Orthorhombic Nb4MnFe5Al2 from first principles

This crystal was derived from Nb2Mn3Al (P63/mmc) by replacing 83.3% of the Mn by Fe in an ordered pattern.

Method
The geometry is from r2SCAN (our DFT code, 500 eV cutoff) under symmetry constraints. Values from PBEsol (our DFT code) and the machine-learned potential PET-OMat-S follow a separate relaxation.

Computing times, on virtual CPUs of a shared AMD EPYC server
Method | k-points | One run
r2SCAN (our DFT code) | 8×8×4 | 3.3 min on 2 CPUs
PBEsol (our DFT code) | 8×8×4 | 2.8 min on 1 CPU
MS1 (VASP) | 8×8×4 | not given
PET-OMat-S | n/a | under 1 s on 1 CPU
PBEsol+DMFT (w2dynamics) | 8×8×4 | not given
One run is the wall time to compute the 12-atom cell from scratch, at fixed geometry with those k-points, plus any analysis of its bands, orbitals and charges, which differs between methods. DMFT's k-points and times are for primitive cells, which can have fewer atoms, and one run covers its bands and all the iterations of its loop.

r2SCAN tends to overstate a metal's moments. The formation energy's elemental references include antiferromagnetic fcc Mn. Bulk Nb4MnFe5Al2 was computed with parallel spins. At its relaxed geometry under PBEsol, the lower of two antiparallel starts ends within 15 meV per magnetic atom, so the true order is left open. That test may not hold for r2SCAN, which finds much larger moments.

Structure
data_Nb4MnFe5Al2
_symmetry_space_group_name_H-M 'Amm2'
_symmetry_Int_Tables_number 38
_cell_length_a 8.081
_cell_length_b 4.852
_cell_length_c 8.466
_cell_angle_alpha 90
_cell_angle_beta 90
_cell_angle_gamma 90
loop_
_atom_site_label
_atom_site_fract_x
_atom_site_fract_y
_atom_site_fract_z
Al1 0.2501 0 0.0009
Mn1 0 0 0.8271
Fe1 0.5 0 0.1722
Fe2 0.5 0.2422 0.4139
Fe3 0 0.2574 0.0846
Nb1 0.1846 0 0.3334
Nb2 0.3124 0 0.6675

Stability
At 0 K, PBEsol finds no imaginary vibration at the zone centre. Its r2SCAN energy of mixing from Nb2Mn3Al and Nb2Fe3Al in the P63/mmc structure is −13 meV/atom.

Properties
Method | Formation energy (eV/atom) | Spin moment per atom (μB) | Volume per atom (Å³) | Bulk modulus (GPa)
r2SCAN | −0.190 | 0.77 | 13.83 | 180
PBEsol | −0.293 | 0.69 | 13.27 | 211
PET-OMat-S | −0.283 | n/a | 13.77 | 180

It has no band gap in r2SCAN, and the states at the Fermi level are mainly Nb d and Fe d. Dynamical mean-field theory (PBEsol+DMFT in w2dynamics; U = 6.6 eV and J = 0.82 eV on Fe d; U = 6 eV and J = 0.76 eV on Mn d; U = 3 eV and J = 0.48 eV on Nb d) describes the paramagnet at 600 K. Such results depend on U and J. The paramagnet is a metal whose quasiparticles are damped, so its mass enhancement is rough. It has a mass enhancement of 2.6 and unscreened d moments of up to 1.6 μB.